Relaxed structures: Ga6SbAs5

One point defect at a time was put into Ga6SbAs5: As vacancy (site 1 of 2); Ga interstitial; Cu interstitial. The perfect cell has 36 atoms. Its lattice was held, and the atoms relaxed.

A neutral As vacancy (site 1 of 2) in Ga6SbAs5 (P31m), 36-atom cell, spin-polarized, relaxed in r2SCAN (VASP):
{"group": "R3", "cell": {"a": 12.151, "c": 20.035}, "sites": [["As", "3a", 0, 0, 0.0147], ["As", "3a", 0, 0, 0.6836], ["As", "9b", 0.0105, 0.3434, 0.0151], ["As", "9b", 0.216, 0.1059, 0.5125], ["As", "9b", 0.2176, 0.4403, 0.8468], ["As", "9b", 0.2196, 0.4457, 0.5149], ["Ga", "3a", 0, 0, 0.2013], ["Ga", "3a", 0, 0, 0.5611], ["Ga", "3a", 0, 0, 0.891], ["Ga", "9b", 0.0007, 0.6712, 0.5504], ["Ga", "9b", 0.0049, 0.3373, 0.225], ["Ga", "9b", 0.1761, 0.0807, 0.3884], ["Ga", "9b", 0.2125, 0.4482, 0.7227], ["Ga", "9b", 0.216, 0.4486, 0.3911], ["Sb", "9b", 0.0086, 0.669, 0.015]]}

A neutral As vacancy (site 1 of 2) in Ga6SbAs5 (P31m), 36-atom cell, spin-polarized, relaxed in PBEsol (GPAW):
{"group": "R3", "cell": {"a": 12.177, "c": 20.068}, "sites": [["As", "3a", 0, 0, 0.0151], ["As", "3a", 0, 0, 0.6836], ["As", "9b", 0.012, 0.3443, 0.0152], ["As", "9b", 0.2155, 0.1056, 0.5113], ["As", "9b", 0.2176, 0.4397, 0.8475], ["As", "9b", 0.2198, 0.4457, 0.515], ["Ga", "3a", 0, 0, 0.2031], ["Ga", "3a", 0, 0, 0.561], ["Ga", "3a", 0, 0, 0.8913], ["Ga", "9b", 0.0006, 0.672, 0.5508], ["Ga", "9b", 0.0054, 0.338, 0.225], ["Ga", "9b", 0.1721, 0.0792, 0.3869], ["Ga", "9b", 0.2126, 0.4479, 0.7232], ["Ga", "9b", 0.2161, 0.4477, 0.391], ["Sb", "9b", 0.0096, 0.6695, 0.0152]]}

A neutral Ga interstitial in Ga6SbAs5 (P31m), 36-atom cell, relaxed in r2SCAN (VASP):
37
Lattice="6.0753 -3.5076 6.6783 6.0753 3.5076 -6.6783 0 7.0151 6.6783" pbc="T T T"
As 4.053 2.335 -4.196
As 8.105 2.318 -4.181
Sb 6.154 5.8 -4.127
As 2.117 1.116 -0.862
As 6.021 1.172 -0.876
As 10.095 1.154 -0.798
As 4.001 4.648 -0.835
As 8.095 4.68 -0.832
As 6.075 8.241 -0.835
Ga 6.044 5.864 -0.177
Ga 4.058 2.343 0.024
Ga 7.993 2.298 -0.008
Ga 10.099 3.523 1.13
Sb 6.095 -1.181 2.494
As 4.07 2.345 2.497
As 8.053 2.316 2.537
As 2.03 5.845 2.482
Sb 6.065 5.852 2.456
As 10.122 5.898 2.537
Ga 3.944 4.627 3.343
Ga 6.065 8.301 3.343
Ga 2.225 1.054 3.396
Ga 10.014 1.078 3.387
Ga 6.037 1.256 3.419
Ga 8.167 4.638 3.4
As 4.02 4.722 5.803
As 6.073 1.203 5.88
As 8.128 4.661 5.852
Ga 6.179 -1.229 6.535
Ga 6.082 5.842 6.55
Ga 8.102 2.335 6.69
Ga 4.031 2.451 6.67
Ga 2.025 5.837 6.702
Ga 10.13 5.846 6.69
Ga 8.233 4.6 10.031
Ga 6.098 1.311 10.065
Ga 3.956 4.666 10.097

A neutral Ga interstitial in Ga6SbAs5 (P31m), 36-atom cell, relaxed in PBEsol (GPAW):
37
Lattice="6.0883 -3.5151 6.6893 6.0883 3.5151 -6.6893 0 7.0301 6.6893" pbc="T T T"
As 4.059 2.338 -4.214
As 8.118 2.32 -4.18
Sb 6.191 5.799 -4.129
As 2.128 1.115 -0.865
As 6.003 1.161 -0.883
As 10.119 1.17 -0.776
As 4.013 4.661 -0.847
As 8.14 4.674 -0.796
As 6.088 8.255 -0.847
Ga 6.061 5.874 -0.188
Ga 7.988 2.275 -0.022
Ga 4.056 2.352 0.029
Ga 10.13 3.525 1.185
Sb 6.071 5.868 2.443
Sb 6.105 -1.181 2.508
As 8.069 2.315 2.525
As 4.079 2.354 2.51
As 2.035 5.861 2.475
As 10.147 5.915 2.525
Ga 3.96 4.651 3.342
Ga 6.07 8.305 3.342
Ga 2.249 1.045 3.432
Ga 10.049 1.087 3.374
Ga 6.043 1.244 3.438
Ga 8.173 4.655 3.382
As 8.139 4.675 5.85
As 4.026 4.766 5.806
As 6.076 1.197 5.913
Ga 6.201 -1.237 6.549
Ga 6.094 5.855 6.577
Ga 8.121 2.348 6.69
Ga 4.053 2.49 6.668
Ga 2.021 5.857 6.719
Ga 10.145 5.853 6.69
Ga 8.242 4.615 10.043
Ga 6.113 1.299 10.063
Ga 3.974 4.69 10.127

A neutral Cu interstitial in Ga6SbAs5 (P31m), 36-atom cell, relaxed in r2SCAN (VASP):
37
Lattice="6.0753 -3.5076 6.6783 6.0753 3.5076 -6.6783 0 7.0151 6.6783" pbc="T T T"
As 4.09 2.315 -4.215
As 8.154 2.38 -4.183
Sb 6.127 5.813 -4.184
As 2.111 1.121 -0.85
As 6.124 1.178 -0.856
As 4.068 4.624 -0.858
As 10.167 1.13 -0.83
As 8.185 4.644 -0.807
As 6.144 8.179 -0.807
Ga 6.118 5.808 -0.14
Ga 4.096 2.311 0.003
Ga 8.152 2.304 -0.016
Sb 6.191 -1.165 2.439
As 4.103 2.294 2.489
As 8.155 2.29 2.464
Sb 6.002 5.741 2.485
As 2.068 5.82 2.489
As 10.243 5.777 2.495
Cu 8.185 7.001 2.603
Ga 2.185 1.145 3.43
Ga 10.063 1.07 3.358
Ga 6.137 1.275 3.367
Ga 3.877 4.514 3.436
Ga 8.253 4.534 3.364
Ga 6.082 8.293 3.364
As 6.131 1.173 5.828
As 8.187 4.62 5.822
As 4.052 4.614 5.868
Ga 6.147 -1.191 6.543
Ga 6.13 5.815 6.481
Ga 4.111 2.3 6.702
Ga 8.155 2.297 6.682
Ga 2.077 5.823 6.702
Ga 10.176 5.813 6.662
Ga 8.278 4.583 10.046
Ga 6.189 1.225 10.108
Ga 4.119 4.653 10.077

A neutral Cu interstitial in Ga6SbAs5 (P31m), 36-atom cell, relaxed in PBEsol (GPAW):
37
Lattice="6.0883 -3.5151 6.6893 6.0883 3.5151 -6.6893 0 7.0301 6.6893" pbc="T T T"
As 4.1 2.319 -4.225
As 8.175 2.393 -4.176
Sb 6.137 5.823 -4.195
As 6.135 1.179 -0.86
As 4.079 4.635 -0.857
As 2.113 1.119 -0.848
As 10.19 1.133 -0.833
As 8.199 4.658 -0.797
As 6.159 8.192 -0.797
Ga 6.13 5.819 -0.118
Ga 4.102 2.316 -0.001
Ga 8.169 2.307 -0.021
Sb 6.2 -1.17 2.443
As 4.117 2.298 2.489
As 8.172 2.296 2.464
As 2.074 5.836 2.489
Sb 6.014 5.752 2.507
As 10.273 5.788 2.513
Cu 8.204 7.016 2.5
Ga 10.091 1.076 3.362
Ga 2.183 1.169 3.443
Ga 6.152 1.268 3.373
Ga 3.882 4.521 3.449
Ga 8.266 4.554 3.363
Ga 6.103 8.302 3.363
As 6.139 1.175 5.842
As 8.203 4.629 5.829
As 4.063 4.626 5.889
Ga 6.146 5.829 6.496
Ga 6.162 -1.193 6.555
Ga 4.116 2.307 6.727
Ga 8.171 2.3 6.688
Ga 2.081 5.831 6.727
Ga 10.196 5.826 6.669
Ga 6.217 1.211 10.133
Ga 8.288 4.599 10.063
Ga 4.124 4.661 10.088
